Relaxed structures: Ta

In pure Ta, one Ta atom in 32 was replaced by Zr, Mo or W. All runs used one cell of 32 atoms, in which the atoms and the lattice relaxed.

Mo substituting for Ta in Ta (Im-3m), 1 in 32, relaxed in PBE (VASP):
{"group": "Fm-3m", "cell": {"a": 13.259}, "sites": [["Mo", "4a", 0, 0, 0], ["Ta", "4b", 0, 0, 0.5], ["Ta", "8c", 0.25, 0.25, 0.25], ["Ta", "24d", 0, 0.25, 0.25], ["Ta", "24e", 0, 0, 0.2528], ["Ta", "32f", 0.1228, 0.1228, 0.1228], ["Ta", "32f", 0.1256, 0.1256, 0.3744]]}
